Relaxed structures: BaPd2Ga

Films of BaPd2Ga were cut with (010) or (100) faces. Each has the bulk's composition, and bare surfaces. Indices refer to the conventional cell of the ordered crystal (Pmmn). The in-plane lattice was held at the bulk's, and all atoms relaxed.

BaPd2Ga (Pmmn), relaxed in r2SCAN+SOC:
{"group": "Pmmn", "origin": 2, "cell": {"a": 4.367, "b": 6.998, "c": 6.182}, "sites": [["Ba", "2a", 0.25, 0.25, 0.1409], ["Ga", "2b", 0.25, 0.75, 0.3787], ["Pd", "4e", 0.25, 0.0552, 0.6248]]}

The (010) surface of BaPd2Ga (Pmmn), 13.9 Å film, relaxed in r2SCAN:
16
Lattice="6.1844 0 0 0 4.3669 0 0 0 26.132" pbc="T T F"
Pd 2.048 0 6.61
Ba 5.194 0 7.705
Ga 2.274 2.183 7.85
Pd 2.292 0 9.248
Pd 3.886 2.183 9.891
Ga 3.828 0 11.293
Ba 0.854 2.183 11.336
Pd 3.843 2.183 12.649
Pd 2.342 0 13.483
Ba 5.331 0 14.796
Ga 2.356 2.183 14.839
Pd 2.298 0 16.241
Pd 3.893 2.183 16.884
Ga 3.91 0 18.282
Ba 0.991 2.183 18.427
Pd 4.136 2.183 19.522

The (010) surface of BaPd2Ga (Pmmn), 13.9 Å film, relaxed in PBEsol:
16
Lattice="6.0743 0 0 0 4.3312 0 0 0 26.132" pbc="T T F"
Pd 2.001 0 6.647
Ba 5.095 0 7.763
Ga 2.212 2.166 7.882
Pd 2.225 0 9.278
Pd 3.819 2.166 9.91
Ga 3.765 0 11.305
Ba 0.84 2.166 11.356
Pd 3.784 2.166 12.655
Pd 2.291 0 13.477
Ba 5.235 0 14.776
Ga 2.309 2.166 14.827
Pd 2.255 0 16.222
Pd 3.849 2.166 16.854
Ga 3.863 0 18.25
Ba 0.979 2.166 18.369
Pd 4.073 2.166 19.485

The (010) surface of BaPd2Ga (Pmmn), 13.9 Å film, relaxed in r2SCAN+SOC:
16
Lattice="6.1838 0 0 0 4.3666 0 0 0 26.132" pbc="T T F"
Pd 2.049 0 6.611
Ba 5.197 0 7.708
Ga 2.277 2.183 7.851
Pd 2.295 0 9.248
Pd 3.887 2.183 9.894
Ga 3.83 0 11.295
Ba 0.853 2.183 11.337
Pd 3.842 2.183 12.65
Pd 2.342 0 13.482
Ba 5.331 0 14.795
Ga 2.354 2.183 14.837
Pd 2.297 0 16.238
Pd 3.888 2.183 16.884
Ga 3.907 0 18.281
Ba 0.987 2.183 18.424
Pd 4.135 2.183 19.521

The (100) surface of BaPd2Ga (Pmmn), 8.7 Å film, relaxed in r2SCAN:
16
Lattice="6.9967 0 0 0 6.1844 0 0 0 19.4966" pbc="T T F"
Ba 3.498 1.107 6.236
Ga 0 2.706 6.598
Pd 2.129 4.024 6.578
Pd 4.867 4.024 6.578
Ba 0 5.448 8.579
Pd 1.384 2.33 8.672
Pd 5.613 2.33 8.672
Ga 3.498 3.856 8.66
Ga 0 2.329 10.836
Pd 2.114 3.854 10.825
Pd 4.882 3.854 10.825
Ba 3.498 0.736 10.917
Pd 1.369 2.161 12.919
Pd 5.628 2.161 12.919
Ga 3.498 3.479 12.899
Ba 0 5.077 13.261

The (100) surface of BaPd2Ga (Pmmn), 8.7 Å film, relaxed in PBEsol:
16
Lattice="6.9478 0 0 0 6.0743 0 0 0 19.4966" pbc="T T F"
Ba 3.474 1.094 6.297
Ga 0 2.688 6.595
Pd 2.123 3.979 6.6
Pd 4.825 3.979 6.6
Ba 0 5.345 8.596
Pd 1.378 2.288 8.667
Pd 5.57 2.288 8.667
Ga 3.474 3.811 8.686
Ga 0 2.264 10.811
Pd 2.096 3.786 10.83
Pd 4.852 3.786 10.83
Ba 3.474 0.729 10.901
Pd 1.351 2.095 12.897
Pd 5.597 2.095 12.897
Ga 3.474 3.386 12.901
Ba 0 4.98 13.199

The (100) surface of BaPd2Ga (Pmmn), 8.7 Å film, relaxed in r2SCAN+SOC:
16
Lattice="6.9961 0 0 0 6.1838 0 0 0 19.4966" pbc="T T F"
Ba 3.498 1.105 6.237
Ga 0 2.706 6.598
Pd 2.13 4.022 6.578
Pd 4.866 4.022 6.578
Ba 0 5.448 8.58
Pd 1.383 2.331 8.672
Pd 5.613 2.331 8.672
Ga 3.498 3.853 8.661
Ga 0 2.33 10.836
Pd 2.115 3.853 10.825
Pd 4.881 3.853 10.825
Ba 3.498 0.736 10.916
Pd 1.368 2.162 12.918
Pd 5.628 2.162 12.918
Ga 3.498 3.478 12.899
Ba 0 5.079 13.26
